Relaxed structures: TlPS3

One point defect at a time was put into TlPS3: S-on-P antisite; S vacancy (2-fold site). The perfect cell has 40 atoms. Its lattice was held, and the atoms relaxed.

A neutral S-on-P antisite in TlPS3 (Immm), 40-atom cell, spin-polarized, relaxed in HSE06:
40
Lattice="7.1197 -8.3732 0 7.1197 8.3732 0 -7.1197 0 9.1107" pbc="T T T"
S 3.552 2.646 0.025
S 10.694 2.646 0.025
S 3.62 -2.639 0.052
S 10.626 -2.639 0.052
P 3.566 -4.198 1.518
P 3.56 4.175 1.518
S 1.653 -0.186 1.87
S 12.592 -0.186 1.87
S 5.45 -0.018 2.001
S 8.795 -0.018 2.001
S 1.88 -4.184 2.529
S 5.245 4.19 2.529
S 5.235 -4.229 2.57
S 1.891 4.145 2.57
S 0.003 -0.032 2.914
P 7.123 -0.017 3.047
S 7.123 -1.565 4.519
S 0.003 -1.41 4.492
S 7.123 1.525 4.516
Tl 3.575 -2.124 4.585
Tl 3.551 6.249 4.585
Tl 3.792 -6.309 4.663
Tl 3.334 2.064 4.663
S 0.003 1.843 4.83
P 7.123 -0.013 5.975
P 0.003 0.181 6.002
S 1.847 -4.202 6.631
S 5.187 -4.134 6.632
S 1.939 4.239 6.632
S 5.278 4.171 6.631
S -5.447 -0.014 7.035
S 5.453 -0.014 7.035
S -1.667 -0.02 7.07
S 1.673 -0.02 7.07
P 3.513 -4.169 7.69
P 3.612 4.205 7.69
Tl 0.003 -6.195 8.878
Tl 0.003 6.154 8.926
Tl 0.003 -2.044 8.991
Tl 0.003 2.045 9.107

A neutral S-on-P antisite in TlPS3 (Immm), 40-atom cell, spin-polarized, relaxed in PBEsol:
40
Lattice="6.8076 -7.7616 0 6.8076 7.7616 0 -6.8076 0 8.9458" pbc="T T T"
S 3.456 -2.307 0.036
S 10.165 -2.307 0.036
S 3.404 2.327 0.003
S 10.216 2.327 0.003
P 3.413 -3.89 1.497
P 3.4 3.871 1.497
S 1.665 -0.212 1.793
S 11.956 -0.212 1.793
S 5.126 -0.002 1.937
S 8.495 -0.002 1.937
S 1.722 -3.882 2.526
S 5.099 -3.93 2.542
S 1.714 3.831 2.542
S 5.091 3.879 2.526
S 0.003 -0.048 2.851
P 6.81 -0.001 2.988
Tl 3.546 -5.924 4.542
Tl 3.382 -1.846 4.497
S 6.81 -1.566 4.456
S 0.003 -1.492 4.467
S 6.81 1.564 4.453
Tl 3.268 1.838 4.542
Tl 3.431 5.916 4.497
S 0.003 1.799 4.733
P 6.81 0.005 5.911
P 0.003 0.136 5.923
S 1.688 -3.885 6.441
S 5.047 -3.838 6.441
S 1.766 3.923 6.441
S 5.126 3.876 6.441
S -5.121 0.003 6.97
S -1.678 -0.027 7.008
S 1.684 -0.027 7.008
S 5.127 0.003 6.97
P 3.366 -3.857 7.505
P 3.447 3.904 7.505
Tl 0.003 -5.67 8.812
Tl 0.003 5.63 8.778
Tl 0.003 -1.989 8.868
Tl 0.003 1.994 8.931

A neutral S-on-P antisite in TlPS3 (Immm), 40-atom cell, spin-polarized, relaxed in r2SCAN:
40
Lattice="6.9809 -8.0746 0 6.9809 8.0746 0 -6.9809 0 9.0802" pbc="T T T"
S 3.548 -2.478 0.039
S 10.42 -2.478 0.039
S 3.488 2.485 0.005
S 10.48 2.485 0.005
P 3.5 -4.053 1.509
P 3.487 4.021 1.509
S 1.662 -0.186 1.851
S 12.306 -0.186 1.851
S 5.305 -0.004 2.002
S 8.663 -0.004 2.002
S 5.178 -4.092 2.549
S 1.812 -4.04 2.524
S 1.808 3.982 2.549
S 5.174 4.035 2.524
S 0.003 -0.043 2.893
P 6.984 -0.004 3.044
S 6.984 -1.563 4.52
S 0.003 -1.461 4.5
S 6.984 1.55 4.52
Tl 3.663 -6.145 4.623
Tl 3.487 -1.95 4.572
Tl 3.324 1.93 4.623
Tl 3.499 6.124 4.572
S 0.003 1.819 4.825
P 6.984 -0.001 5.985
P 0.003 0.152 5.998
S 1.776 -4.047 6.579
S 5.124 -3.982 6.581
S 5.21 4.028 6.579
S 1.863 4.093 6.581
S -5.301 -0.005 7.037
S 5.307 -0.005 7.037
S -1.673 -0.036 7.071
S 1.679 -0.036 7.071
P 3.448 -4.016 7.636
P 3.539 4.059 7.636
Tl 0.003 -5.911 8.925
Tl 0.003 5.87 8.909
Tl 0.003 -2.045 8.989
Tl 0.003 2.046 9.068

A neutral S vacancy (2-fold site) in TlPS3 (Immm), 40-atom cell, relaxed in HSE06:
{"group": "Fmm2", "cell": {"a": 14.239, "b": 18.221, "c": 16.746}, "sites": [["P", "8c", 0, 0.0601, 0.7639], ["P", "8c", 0, 0.0811, 0.249], ["P", "16e", 0.2476, 0.1697, 0.4982], ["S", "4a", 0, 0, 0.1567], ["S", "4a", 0, 0, 0.3408], ["S", "4a", 0, 0, 0.8731], ["S", "8b", 0.25, 0.25, 0.0907], ["S", "8b", 0.25, 0.25, 0.4057], ["S", "16e", 0.1174, 0.1387, 0.2502], ["S", "16e", 0.1186, 0.113, 0.7425], ["S", "16e", 0.1276, 0.1152, 0.4978], ["S", "16e", 0.1366, 0.1108, 0.9979], ["Tl", "8c", 0, 0.2254, 0.6308], ["Tl", "8c", 0, 0.2385, 0.3825], ["Tl", "8d", 0.2446, 0, 0.1239], ["Tl", "8d", 0.2476, 0, 0.8705]]}

A neutral S vacancy (2-fold site) in TlPS3 (Immm), 40-atom cell, relaxed in PBEsol:
{"group": "Fmm2", "cell": {"a": 13.615, "b": 17.892, "c": 15.523}, "sites": [["P", "8c", 0, 0.0624, 0.7639], ["P", "8c", 0, 0.0828, 0.2487], ["P", "16e", 0.249, 0.1684, 0.4988], ["S", "4a", 0, 0, 0.1481], ["S", "4a", 0, 0, 0.3489], ["S", "4a", 0, 0, 0.8815], ["S", "8b", 0.25, 0.25, 0.1002], ["S", "8b", 0.25, 0.25, 0.3978], ["S", "16e", 0.1235, 0.1418, 0.2491], ["S", "16e", 0.124, 0.1186, 0.7433], ["S", "16e", 0.1243, 0.1111, 0.4977], ["S", "16e", 0.127, 0.1105, 0.9987], ["Tl", "8c", 0, 0.2323, 0.6237], ["Tl", "8c", 0, 0.2492, 0.8808], ["Tl", "8d", 0.241, 0, 0.1277], ["Tl", "8d", 0.2487, 0, 0.368]]}

A neutral S vacancy (2-fold site) in TlPS3 (Immm), 40-atom cell, relaxed in r2SCAN:
{"group": "Fmm2", "cell": {"a": 13.962, "b": 18.16, "c": 16.149}, "sites": [["P", "8c", 0, 0.0611, 0.7635], ["P", "8c", 0, 0.082, 0.2488], ["P", "16e", 0.2489, 0.1691, 0.499], ["S", "4a", 0, 0, 0.1525], ["S", "4a", 0, 0, 0.3446], ["S", "4a", 0, 0, 0.8766], ["S", "8b", 0.25, 0.25, 0.0958], ["S", "8b", 0.25, 0.25, 0.4022], ["S", "16e", 0.1201, 0.1396, 0.2493], ["S", "16e", 0.1208, 0.1156, 0.7433], ["S", "16e", 0.1273, 0.1133, 0.4981], ["S", "16e", 0.131, 0.1121, 0.9988], ["Tl", "8c", 0, 0.2311, 0.6252], ["Tl", "8c", 0, 0.2493, 0.3799], ["Tl", "8d", 0.2416, 0, 0.1269], ["Tl", "8d", 0.2496, 0, 0.369]]}
